La2Mn3ZnGe4 (P-4m2)

The starting structure is a calculated one, made by putting other elements into a structure from the Materials Project or the Crystallography Open Database and relaxing it with the learned potential PET-OMat.

How was it computed?
We optimised the atoms and lattice with plane-wave PBEsol in VASP, keeping the symmetry. We then ran r2SCAN (GPAW) on the result. For comparison we relaxed it with the machine-learned potential SevenNet-l3i5.

Computing times, on virtual CPUs of a shared Intel Xeon server
Method | k-points | One run
PBEsol (VASP) | 8×8×3 | not given
r2SCAN (GPAW) | 8×8×3 | 13 min on 8 CPUs
SevenNet-l3i5 | n/a | under 1 s on 1 CPU
PBEsol+DMFT (w2dynamics) | 8×8×4 | not given
One run is the wall time to compute the 10-atom cell from scratch, at fixed geometry with those k-points, plus any analysis of its bands, orbitals and charges, which differs between methods. DMFT's k-points and times are for primitive cells, which can have fewer atoms, and one run covers its bands and all the iterations of its loop.

The formation energy's elemental references include antiferromagnetic fcc Mn. Bulk La2Mn3ZnGe4 was computed with parallel spins. At its relaxed geometry under PBEsol, one antiparallel start ends within 15 meV per magnetic atom, so the true order is left open.

What does the calculation predict?
Formation energy (eV/atom): PBEsol gives −0.486, SevenNet-l3i5 gives −0.486
Spin moment per atom (μB): PBEsol gives 0.73, r2SCAN gives 1.04
Volume per atom (Å³): PBEsol gives 18.00, SevenNet-l3i5 gives 18.93
Bulk modulus (GPa): SevenNet-l3i5 gives 70

It has no band gap in PBEsol, and the states at the Fermi level are mainly Mn d. Dynamical mean-field theory (PBEsol+DMFT in w2dynamics; U = 6 eV and J = 0.76 eV on Mn d; no 4f states) describes the paramagnet at 600 K. Such results depend on U and J. The paramagnet is a bad metal, in which d electrons of Mn scatter too strongly to form quasiparticles, so it has no mass enhancement. It has unscreened d moments of up to 3.1 μB.

What is known of its stability?
At 0 K, SevenNet-l3i5 finds no imaginary vibration in a supercell of 40 atoms.

Where are the atoms?
data_La2Mn3ZnGe4
_symmetry_space_group_name_H-M 'P-4m2'
_symmetry_Int_Tables_number 115
_cell_length_a 4.08
_cell_length_b 4.08
_cell_length_c 10.812
_cell_angle_alpha 90
_cell_angle_beta 90
_cell_angle_gamma 90
loop_
_atom_site_label
_atom_site_fract_x
_atom_site_fract_y
_atom_site_fract_z
Mn1 0 0 0
Mn2 0.5 0.5 0
Mn3 0.5 0.5 0.5
Zn1 0 0 0.5
Ge1 0.5 0 0.3658
Ge2 0.5 0 0.1203
La1 0 0.5 0.2459